Relaxed structures: GeSi2N4

A uniaxial stress strained GeSi2N4 along [001]. Positive strain is tensile. Indices refer to the conventional cell of the ordered crystal (P21/m). On the hexagonal axes of the simpler crystal in which Si and Ge aren't told apart, [001] is of the type <11-20>. The atoms and the rest of the lattice relaxed, so that the only stress is the imposed one.

GeSi2N4 (P21/m), -0.5% uniaxial strain along [001], relaxed in PBE (VASP):
{"group": "P2_1/m", "cell": {"a": 7.78, "b": 2.985, "c": 7.791, "beta": 119.47}, "sites": [["Ge", "2e", 0.1724, 0.25, 0.7697], ["N", "2e", 0.0167, 0.75, 0.6967], ["N", "2e", 0.303, 0.75, 0.334], ["N", "2e", 0.3366, 0.25, 0.0425], ["N", "2e", 0.3389, 0.25, 0.6633], ["Si", "2e", 0.2388, 0.25, 0.4086], ["Si", "2e", 0.4071, 0.75, 0.1798]]}

GeSi2N4 (P21/m), +0.5% uniaxial strain along [001], relaxed in PBE (VASP):
{"group": "P2_1/m", "cell": {"a": 7.785, "b": 2.981, "c": 7.841, "beta": 119.62}, "sites": [["Ge", "2e", 0.4049, 0.75, 0.1733], ["N", "2e", 0.03, 0.75, 0.6989], ["N", "2e", 0.2963, 0.75, 0.3386], ["N", "2e", 0.3207, 0.25, 0.0175], ["N", "2e", 0.3234, 0.25, 0.6616], ["Si", "2e", 0.1692, 0.25, 0.7635], ["Si", "2e", 0.228, 0.25, 0.4083]]}

GeSi2N4 (P21/m), +1% uniaxial strain along [001], relaxed in PBE (VASP):
{"group": "P2_1/m", "cell": {"a": 7.783, "b": 2.979, "c": 7.839, "beta": 119.26}, "sites": [["Ge", "2e", 0.4059, 0.75, 0.1737], ["N", "2e", 0.0295, 0.75, 0.6999], ["N", "2e", 0.2973, 0.75, 0.3396], ["N", "2e", 0.3211, 0.25, 0.0179], ["N", "2e", 0.3229, 0.25, 0.6618], ["Si", "2e", 0.1689, 0.25, 0.7646], ["Si", "2e", 0.2283, 0.25, 0.4089]]}

GeSi2N4 (P21/m), +1% uniaxial strain along [001], other dimensions held, relaxed in PBE (VASP):
{"group": "P2_1/m", "cell": {"a": 7.807, "b": 2.983, "c": 7.864, "beta": 119.48}, "sites": [["Ge", "2e", 0.4053, 0.75, 0.1739], ["N", "2e", 0.0301, 0.75, 0.6995], ["N", "2e", 0.2964, 0.75, 0.3391], ["N", "2e", 0.321, 0.25, 0.0179], ["N", "2e", 0.3232, 0.25, 0.6617], ["Si", "2e", 0.1695, 0.25, 0.7643], ["Si", "2e", 0.2277, 0.25, 0.4086]]}
